Relaxed structures: SrNi2F6

In SrNi2F6, one Ni atom in 6 was replaced by Fe, Cu or Pt. All runs used one cell of 27 atoms, in which the atoms and the lattice relaxed.

SrNi2F6 (P-31m), spin-polarized, relaxed in r2SCAN:
{"group": "P-31m", "cell": {"a": 5.233, "c": 5.244}, "sites": [["F", "6k", 0, 0.3638, 0.2888], ["Ni", "2d", "1/3", "2/3", 0.5], ["Sr", "1a", 0, 0, 0]]}

SrNi2F6 (P-31m), spin-polarized, relaxed in r2SCAN+rVV10:
{"group": "P-31m", "cell": {"a": 5.213, "c": 5.212}, "sites": [["F", "6k", 0, 0.3643, 0.2874], ["Ni", "2d", "1/3", "2/3", 0.5], ["Sr", "1a", 0, 0, 0]]}

Fe substituting for Ni in SrNi2F6 (P-31m), 1 in 6, spin-polarized, relaxed in r2SCAN:
{"group": "R32", "cell": {"a": 9.136, "c": 15.636}, "sites": [["F", "18f", 0.0858, 0.2099, 0.7389], ["F", "18f", 0.0925, 0.2203, 0.0698], ["F", "18f", 0.096, 0.2113, 0.4026], ["Fe", "3a", 0, 0, 0], ["Ni", "6c", 0, 0, 0.3322], ["Ni", "9d", 0, 0.3395, 0], ["Sr", "9e", 0, 0.6647, 0.5]]}

Fe substituting for Ni in SrNi2F6 (P-31m), 1 in 6, spin-polarized, relaxed in PBEsol:
{"group": "R32", "cell": {"a": 9.104, "c": 15.575}, "sites": [["F", "18f", 0.0898, 0.2112, 0.2386], ["F", "18f", 0.09, 0.2151, 0.5706], ["F", "18f", 0.0942, 0.2112, 0.9032], ["Fe", "3b", 0, 0, 0.5], ["Ni", "6c", 0, 0, 0.1678], ["Ni", "9e", 0, 0.3381, 0.5], ["Sr", "9d", 0, 0.6668, 0]]}

Fe substituting for Ni in SrNi2F6 (P-31m), 1 in 6, spin-polarized, relaxed in r2SCAN+rVV10:
{"group": "R32", "cell": {"a": 9.105, "c": 15.529}, "sites": [["F", "18f", 0.0848, 0.2095, 0.2397], ["F", "18f", 0.0923, 0.2204, 0.5701], ["F", "18f", 0.0962, 0.2111, 0.903], ["Fe", "3b", 0, 0, 0.5], ["Ni", "6c", 0, 0, 0.1679], ["Ni", "9e", 0, 0.3398, 0.5], ["Sr", "9d", 0, 0.6643, 0]]}

Fe substituting for Ni in SrNi2F6 (P-31m), 1 in 6, spin-polarized, relaxed in HSE06:
{"group": "R32", "cell": {"a": 9.204, "c": 15.645}, "sites": [["F", "18f", 0.0878, 0.2107, 0.238], ["F", "18f", 0.0929, 0.2202, 0.5699], ["F", "18f", 0.0954, 0.2118, 0.9025], ["Fe", "3b", 0, 0, 0.5], ["Ni", "6c", 0, 0, 0.1675], ["Ni", "9e", 0, 0.3385, 0.5], ["Sr", "9d", 0, 0.6656, 0]]}

Cu substituting for Ni in SrNi2F6 (P-31m), 1 in 6, spin-polarized, relaxed in r2SCAN:
27
Lattice="2.627 -4.5501 -5.212 -5.237 0.058 -5.2547 2.5682 4.5644 -5.2547" pbc="T T T"
F -1.691 -2.79 -11.98
F 3.344 0.019 -11.979
F -1.71 2.992 -12.025
F 0.988 1.616 -11.848
Sr -2.582 -4.463 -10.451
Sr -0.072 -0.008 -10.449
F -0.983 1.71 -8.981
F 1.613 -2.838 -8.941
F -1.034 -1.656 -8.873
F 1.846 0.024 -8.942
F 1.633 2.925 -8.945
Ni -2.677 1.594 -7.919
Ni -0.04 3.068 -7.855
Ni -0.011 -3.023 -7.772
Cu -2.671 -1.481 -7.845
Ni 2.584 -1.477 -7.836
Ni 2.549 1.533 -7.845
F -2.004 0.024 -6.818
F 0.937 -1.615 -6.71
F 3.296 0.044 -6.746
F 0.891 1.678 -6.749
F -1.704 2.908 -6.749
Sr -0.096 0.033 -5.242
F 1.841 0.139 -3.843
F 1.684 -2.885 -3.666
F -3.315 0.022 -3.71
F 1.636 2.978 -3.712

Cu substituting for Ni in SrNi2F6 (P-31m), 1 in 6, spin-polarized, relaxed in PBEsol:
27
Lattice="2.6236 -4.5442 -5.1781 -5.2266 0.0577 -5.2185 2.5633 4.5552 -5.2185" pbc="T T T"
F -1.686 -2.788 -11.893
F 3.349 0.018 -11.911
F -1.723 2.981 -11.931
F 1.011 1.591 -11.756
Sr -2.577 -4.459 -10.381
Sr -0.073 -0.002 -10.378
F 1.621 -2.845 -8.881
F 1.836 0.015 -8.879
F -0.985 1.706 -8.92
F 1.626 2.915 -8.891
F -1.007 -1.668 -8.811
Ni -2.671 1.594 -7.858
Cu -2.664 -1.479 -7.792
Ni 2.58 -1.478 -7.781
Ni 2.542 1.526 -7.792
Ni -0.041 3.061 -7.804
Ni -0.006 -3.022 -7.727
F -1.999 0.05 -6.774
F 0.934 -1.618 -6.665
F 3.286 0.038 -6.693
F 0.88 1.671 -6.705
F -1.705 2.914 -6.703
Sr -0.089 0.026 -5.207
F 1.832 0.168 -3.828
F 1.669 -2.895 -3.653
F -3.308 0.022 -3.691
F 1.64 2.979 -3.674

Cu substituting for Ni in SrNi2F6 (P-31m), 1 in 6, spin-polarized, relaxed in r2SCAN+rVV10:
27
Lattice="2.6165 -4.532 -5.1795 -5.2171 0.057 -5.2217 2.5591 4.5467 -5.2217" pbc="T T T"
F -1.682 -2.778 -11.901
F 3.329 0.021 -11.894
F -1.704 2.976 -11.94
F 0.983 1.62 -11.763
Sr -2.569 -4.444 -10.386
Sr -0.075 -0.011 -10.383
F 1.605 -2.825 -8.893
F 1.839 0.024 -8.895
F -0.978 1.707 -8.934
F 1.627 2.914 -8.893
F -1.031 -1.653 -8.824
Ni -2.665 1.586 -7.872
Cu -2.663 -1.477 -7.796
Ni 2.575 -1.471 -7.79
Ni 2.539 1.526 -7.796
Ni -0.039 3.056 -7.803
Ni -0.011 -3.01 -7.721
F -1.999 0.025 -6.768
F 0.937 -1.61 -6.659
F 3.284 0.043 -6.7
F 0.888 1.672 -6.698
F -1.696 2.893 -6.7
Sr -0.099 0.031 -5.209
F 1.842 0.133 -3.83
F 1.673 -2.872 -3.652
F -3.299 0.023 -3.692
F 1.63 2.964 -3.698

Cu substituting for Ni in SrNi2F6 (P-31m), 1 in 6, spin-polarized, relaxed in HSE06:
27
Lattice="2.6489 -4.5881 -5.2067 -5.2794 0.0581 -5.2482 2.5894 4.6011 -5.2482" pbc="T T T"
F -1.708 -2.82 -11.968
F 3.368 0.017 -11.968
F -1.718 3.019 -12.015
F 0.987 1.618 -11.854
Sr -2.609 -4.504 -10.44
Sr -0.063 -0.001 -10.438
F -0.992 1.717 -8.964
F 1.631 -2.868 -8.925
F -1.04 -1.661 -8.864
F 1.863 0.024 -8.925
F 1.648 2.95 -8.934
Ni -2.7 1.606 -7.904
Ni -0.011 -3.05 -7.768
Cu -2.686 -1.49 -7.836
Ni 2.605 -1.491 -7.824
Ni 2.575 1.547 -7.836
Ni -0.041 3.092 -7.848
F -2.01 0.02 -6.809
F 0.938 -1.627 -6.709
F 3.326 0.042 -6.738
F 0.9 1.692 -6.748
F -1.72 2.937 -6.748
Sr -0.084 0.037 -5.234
F 1.842 0.137 -3.818
F 1.703 -2.907 -3.658
F -3.348 0.021 -3.705
F 1.646 2.999 -3.705

Pt substituting for Ni in SrNi2F6 (P-31m), 1 in 6, spin-polarized, relaxed in r2SCAN:
{"group": "R32", "cell": {"a": 9.259, "c": 15.503}, "sites": [["F", "18f", 0.0782, 0.2059, 0.7408], ["F", "18f", 0.0952, 0.526, 0.7378], ["F", "18f", 0.1038, 0.2109, 0.4015], ["Ni", "6c", 0, 0, 0.3319], ["Ni", "9d", 0, 0.3492, 0], ["Pt", "3a", 0, 0, 0], ["Sr", "9e", 0, 0.6597, 0.5]]}

Pt substituting for Ni in SrNi2F6 (P-31m), 1 in 6, spin-polarized, relaxed in r2SCAN+rVV10:
{"group": "R32", "cell": {"a": 9.233, "c": 15.347}, "sites": [["F", "18f", 0.0758, 0.2049, 0.7421], ["F", "18f", 0.0944, 0.5255, 0.7378], ["F", "18f", 0.1048, 0.2106, 0.4018], ["Ni", "6c", 0, 0, 0.3316], ["Ni", "9d", 0, 0.3503, 0], ["Pt", "3a", 0, 0, 0], ["Sr", "9e", 0, 0.6584, 0.5]]}

Pt substituting for Ni in SrNi2F6 (P-31m), 1 in 6, spin-polarized, relaxed in HSE06 (doubtful):
{"group": "R32", "cell": {"a": 9.31, "c": 15.573}, "sites": [["F", "18f", 0.0823, 0.2078, 0.7392], ["F", "18f", 0.0972, 0.2355, 0.0715], ["F", "18f", 0.1014, 0.2113, 0.4015], ["Ni", "6c", 0, 0, 0.3322], ["Ni", "9d", 0, 0.3465, 0], ["Pt", "3a", 0, 0, 0], ["Sr", "9e", 0, 0.6624, 0.5]]}
